Relaxed structures: LaCu2P2

In LaCu2P2, a fraction x of the P atoms was replaced by As. Every composition used one cell of 10 atoms with 4 of these sites, and the atoms and the lattice relaxed.

LaCu2P2 (Fmmm), relaxed in r2SCAN (VASP):
{"group": "Fmmm", "cell": {"a": 5.508, "b": 5.51, "c": 11.242}, "sites": [["Cu", "8f", 0.25, 0.25, 0.25], ["La", "4a", 0, 0, 0], ["P", "8i", 0, 0, 0.3674]]}

LaCu2P2 (Fmmm), relaxed in PBEsol (GPAW):
{"group": "Fmmm", "cell": {"a": 5.51, "b": 5.514, "c": 10.832}, "sites": [["Cu", "8f", 0.25, 0.25, 0.25], ["La", "4a", 0, 0, 0], ["P", "8i", 0, 0, 0.372]]}

La2Cu4AsP3 (Amm2), relaxed in PBEsol (GPAW):
{"group": "Amm2", "cell": {"a": 5.562, "b": 5.562, "c": 10.904}, "sites": [["As", "2a", 0, 0, 0.3734], ["Cu", "8f", 0.2594, 0.2414, 0.747], ["La", "2a", 0, 0, 0.0034], ["La", "2b", 0.5, 0, 0.4996], ["P", "2a", 0, 0, 0.631], ["P", "2b", 0.5, 0, 0.129], ["P", "2b", 0.5, 0, 0.8758]]}

LaCu2AsP (Cmcm), relaxed in PBEsol (GPAW):
{"group": "Cmcm", "cell": {"a": 5.634, "b": 10.97, "c": 5.594}, "sites": [["As", "4c", 0, 0.3779, 0.25], ["Cu", "8e", 0.2323, 0, 0], ["La", "4c", 0, 0.2531, 0.75], ["P", "4c", 0, 0.123, 0.25]]}

La2Cu4As3P (Amm2), relaxed in PBEsol (GPAW):
{"group": "Amm2", "cell": {"a": 5.645, "b": 5.646, "c": 11.117}, "sites": [["As", "2a", 0, 0, 0.3687], ["As", "2a", 0, 0, 0.6256], ["As", "2b", 0.5, 0, 0.124], ["Cu", "8f", 0.2606, 0.24, 0.7532], ["La", "2a", 0, 0, 0.9993], ["La", "2b", 0.5, 0, 0.4965], ["P", "2b", 0.5, 0, 0.8731]]}

LaCu2As2 (Fmmm), relaxed in r2SCAN (VASP):
{"group": "Fmmm", "cell": {"a": 5.697, "b": 5.699, "c": 11.525}, "sites": [["As", "8i", 0, 0, 0.371], ["Cu", "8f", 0.25, 0.25, 0.25], ["La", "4a", 0, 0, 0]]}

LaCu2As2 (Fmmm), relaxed in PBEsol (GPAW):
{"group": "Fmmm", "cell": {"a": 5.675, "b": 5.679, "c": 11.255}, "sites": [["As", "8i", 0, 0, 0.3736], ["Cu", "8f", 0.25, 0.25, 0.25], ["La", "4a", 0, 0, 0]]}
